Computed properties of SnCSi (C2/m)

This crystal was derived from SnGeSi (C2/m; itself made from Ge by substitution) by replacing Ge by C.

We optimised the atoms and lattice with plane-wave PBEsol in VASP, keeping the symmetry. For comparison we relaxed it with the machine-learned potential PET-OMat-S.

Computing times, on virtual CPUs of a shared server
Method | k-points | One run
PBEsol (VASP) | 11×9×11 | 4.4 min on 2 CPUs
LAK (VASP) | 11×9×11 | 5.8 min on 8 CPUs
PET-OMat-S | n/a | under 1 s on 1 CPU
One run is the wall time to compute the 6-atom cell from scratch, at fixed geometry with those k-points, plus any analysis of its bands, orbitals and charges, which differs between methods.

The density of states is a broadened average over interpolated bands, and can be 20% or more from the value at the Fermi level itself. The formation energy's elemental references include diamond-cubic C.

{"space_group": "C2/m (No. 12)", "abc_angstrom": [11.815, 3.621, 5.31], "angles": [90, 116.16, 90], "sites": [["Si", "4i", 0.2213, 0, 0.6018], ["C", "4i", 0.0639, 0, 0.6247], ["Sn", "4i", 0.4072, 0, 0.0973]]}

At 0 K, local-orbital LDA in the program CP2K finds no imaginary vibration at the zone centre. In PBEsol it is unstable against its elements.

Property | Method and value
Formation energy (eV/atom) | PBEsol gives 0.475, PET-OMat-S gives 0.476
Volume per atom (Å³) | PBEsol gives 16.99, PET-OMat-S gives 17.43
Bulk modulus (GPa) | PET-OMat-S gives 104
Density of states at E_F (states/eV per atom) | PBEsol gives 0.11
Shear modulus (GPa) | PET-OMat-S gives 67
Highest phonon at Γ (cm⁻¹) | PET-OMat-S gives 946

It has no band gap in PBEsol.